Relaxed structures: YRu2CP

Films of YRu2CP with (100) faces were cut to different thicknesses. Each has the bulk's composition, and bare surfaces. Indices refer to the conventional cell of the ordered crystal (Cmcm). The in-plane lattice was held at the bulk's, and all atoms relaxed.

The (100) surface of YRu2CP (Cmcm), 3.7 Å film, relaxed in r2SCAN:
20
Lattice="10.9734 0 0 0 7.0285 0 0 0 14.8705" pbc="T T F"
C 5.487 0 6.248
C 5.487 3.514 6.248
P 2.456 1.757 6.463
P 8.518 5.271 6.463
Ru 7.263 0.333 6.596
Ru 7.263 3.182 6.596
Ru 3.711 3.847 6.596
Ru 3.711 6.696 6.596
Y 10.484 1.757 6.932
Y 0.489 5.271 6.932
Y 4.997 1.757 7.938
Y 5.976 5.271 7.938
Ru 1.776 0.333 8.275
Ru 1.776 3.182 8.275
Ru 9.197 3.847 8.275
Ru 9.197 6.696 8.275
P 7.942 1.757 8.408
P 3.031 5.271 8.408
C 0 0 8.622
C 0 3.514 8.622

The (100) surface of YRu2CP (Cmcm), 3.7 Å film, relaxed in PBEsol:
20
Lattice="10.9213 0 0 0 6.9878 0 0 0 14.8705" pbc="T T F"
C 5.461 0 6.25
C 5.461 3.494 6.25
P 2.46 1.747 6.457
P 8.461 5.241 6.457
Ru 7.234 0.339 6.602
Ru 7.234 3.155 6.602
Ru 3.687 3.833 6.602
Ru 3.687 6.649 6.602
Y 10.432 1.747 6.937
Y 0.49 5.241 6.937
Y 4.971 1.747 7.934
Y 5.95 5.241 7.934
Ru 1.774 0.339 8.268
Ru 1.774 3.155 8.268
Ru 9.147 3.833 8.268
Ru 9.147 6.649 8.268
P 7.92 1.747 8.414
P 3.001 5.241 8.414
C 0 0 8.62
C 0 3.494 8.62

The (100) surface of YRu2CP (Cmcm), 5.6 Å film, relaxed in r2SCAN:
30
Lattice="10.9734 0 0 0 7.0285 0 0 0 16.741" pbc="T T F"
C 5.487 0 6.469
Ru 7.268 0.359 6.535
P 2.587 1.757 6.485
Ru 7.268 3.155 6.535
C 5.487 3.514 6.469
Ru 3.705 3.874 6.535
P 8.386 5.271 6.485
Ru 3.705 6.669 6.535
Y 10.56 1.757 6.691
Y 0.413 5.271 6.691
C 0 0 8.37
Ru 1.862 0.353 8.37
Y 4.965 1.757 8.37
P 7.922 1.757 8.37
Ru 1.862 3.161 8.37
C 0 3.514 8.37
Ru 9.112 3.867 8.37
P 3.052 5.271 8.37
Y 6.008 5.271 8.37
Ru 9.112 6.675 8.37
Y 10.56 1.757 10.05
Y 0.413 5.271 10.05
Ru 7.268 0.359 10.206
Ru 7.268 3.155 10.206
Ru 3.705 3.874 10.206
Ru 3.705 6.669 10.206
C 5.487 0 10.272
P 2.587 1.757 10.256
C 5.487 3.514 10.272
P 8.386 5.271 10.256

The (100) surface of YRu2CP (Cmcm), 5.6 Å film, relaxed in PBEsol:
30
Lattice="10.9213 0 0 0 6.9878 0 0 0 16.741" pbc="T T F"
C 5.461 0 6.474
Ru 7.242 0.363 6.546
P 2.588 1.747 6.5
Ru 7.242 3.131 6.546
C 5.461 3.494 6.474
Ru 3.679 3.857 6.546
P 8.333 5.241 6.5
Ru 3.679 6.625 6.546
Y 10.495 1.747 6.709
Y 0.426 5.241 6.709
C 0 0 8.37
Ru 1.856 0.362 8.37
Y 4.95 1.747 8.37
P 7.888 1.747 8.37
Ru 1.856 3.131 8.37
C 0 3.494 8.37
Ru 9.065 3.856 8.37
P 3.034 5.241 8.37
Y 5.971 5.241 8.37
Ru 9.065 6.625 8.37
Y 10.495 1.747 10.032
Y 0.426 5.241 10.032
Ru 7.242 0.363 10.195
P 2.588 1.747 10.241
Ru 7.242 3.131 10.195
Ru 3.679 3.857 10.195
P 8.333 5.241 10.241
Ru 3.679 6.625 10.195
C 5.461 0 10.267
C 5.461 3.494 10.267

The (100) surface of YRu2CP (Cmcm), 7.5 Å film, relaxed in r2SCAN:
40
Lattice="10.9734 0 0 0 7.0285 0 0 0 18.6114" pbc="T T F"
C 5.487 0 6.374
C 5.487 3.514 6.374
Ru 7.27 0.343 6.537
P 2.533 1.757 6.473
Ru 7.27 3.171 6.537
Ru 3.703 3.858 6.537
P 8.441 5.271 6.473
Ru 3.703 6.685 6.537
Y 10.503 1.757 6.733
Y 0.471 5.271 6.733
Y 4.988 1.757 8.242
Y 5.985 5.271 8.242
P 7.994 1.757 8.306
P 2.98 5.271 8.306
C 0 0 8.419
Ru 1.827 0.373 8.366
Ru 1.827 3.141 8.366
C 0 3.514 8.419
Ru 9.147 3.888 8.366
Ru 9.147 6.655 8.366
C 5.487 0 10.193
Ru 7.313 0.373 10.245
Ru 7.313 3.141 10.245
C 5.487 3.514 10.193
Ru 3.66 3.888 10.245
Ru 3.66 6.655 10.245
P 2.507 1.757 10.305
P 8.466 5.271 10.305
Y 10.475 1.757 10.37
Y 0.498 5.271 10.37
Y 5.016 1.757 11.878
Y 5.957 5.271 11.878
Ru 1.783 0.343 12.074
P 8.019 1.757 12.139
Ru 1.783 3.171 12.074
Ru 9.19 3.858 12.074
P 2.954 5.271 12.139
Ru 9.19 6.685 12.074
C 0 0 12.237
C 0 3.514 12.237

The (100) surface of YRu2CP (Cmcm), 7.5 Å film, relaxed in PBEsol:
40
Lattice="10.9213 0 0 0 6.9878 0 0 0 18.6114" pbc="T T F"
C 5.461 0 6.392
C 5.461 3.494 6.392
P 2.543 1.747 6.499
P 8.378 5.241 6.499
Ru 7.245 0.345 6.55
Ru 7.245 3.149 6.55
Ru 3.676 3.839 6.55
Ru 3.676 6.643 6.55
Y 10.441 1.747 6.763
Y 0.48 5.241 6.763
Y 4.97 1.747 8.258
P 7.954 1.747 8.313
P 2.967 5.241 8.313
Y 5.951 5.241 8.258
C 0 0 8.429
Ru 1.825 0.382 8.379
Ru 1.825 3.112 8.379
C 0 3.494 8.429
Ru 9.097 3.876 8.379
Ru 9.097 6.606 8.379
C 5.461 0 10.182
Ru 7.285 0.382 10.232
Ru 7.285 3.112 10.232
C 5.461 3.494 10.182
Ru 3.636 3.876 10.232
Ru 3.636 6.606 10.232
P 2.493 1.747 10.299
P 8.428 5.241 10.299
Y 10.431 1.747 10.353
Y 0.49 5.241 10.353
Y 4.98 1.747 11.848
Y 5.941 5.241 11.848
Ru 1.784 0.345 12.061
P 8.004 1.747 12.112
Ru 1.784 3.149 12.061
Ru 9.137 3.839 12.061
P 2.917 5.241 12.112
Ru 9.137 6.643 12.061
C 0 0 12.22
C 0 3.494 12.22
